Relaxed structures: YInTe2Cl2

In a sheet of YInTe2Cl2, every Te atom was replaced by S or Se. Each began in the structure of YInTe2Cl2, and the atoms and the in-plane lattice relaxed within its symmetry.

A sheet of YInS2Cl2, relaxed in PBE (VASP):
12
Lattice="7.4564 0 0 0 7.6105 0 0 0 16.2605" pbc="T T F"
Cl 2.913 1.379 6.418
Cl 6.641 6.232 6.418
S 6.624 2.605 6.813
S 2.895 5.005 6.813
In 6.436 0.533 8.09
Y 1.557 3.034 8.114
Y 5.285 4.576 8.114
In 2.708 7.078 8.09
S 1.058 0.625 9.481
S 4.786 6.986 9.481
Cl 3.783 3.115 9.716
Cl 0.054 4.495 9.716

A sheet of YInSe2Cl2, relaxed in PBE (VASP):
12
Lattice="7.6172 0 0 0 7.7779 0 0 0 16.3648" pbc="T T F"
Cl 2.955 1.406 6.512
Cl 6.764 6.372 6.512
Se 6.767 2.642 6.677
Se 2.959 5.136 6.677
In 6.571 0.56 8.161
Y 1.62 3.085 8.153
Y 5.429 4.693 8.153
In 2.762 7.218 8.161
Se 1.079 0.634 9.707
Cl 3.86 3.262 9.729
Cl 0.051 4.516 9.729
Se 4.887 7.144 9.707

A sheet of YInSe2Cl2, held on the lattice of YInTe2Cl2, relaxed in PBE (VASP):
12
Lattice="7.915 0 0 0 8.0824 0 0 0 16.58" pbc="T T F"
Cl 3.024 1.51 6.638
Cl 6.982 6.572 6.638
Se 7.027 2.721 6.87
Se 3.07 5.361 6.87
In 6.885 0.534 8.24
In 2.927 7.548 8.24
Y 1.666 3.224 8.254
Y 5.623 4.858 8.254
Se 1.155 0.659 9.722
Se 5.112 7.424 9.722
Cl 3.988 3.392 9.767
Cl 0.03 4.69 9.767
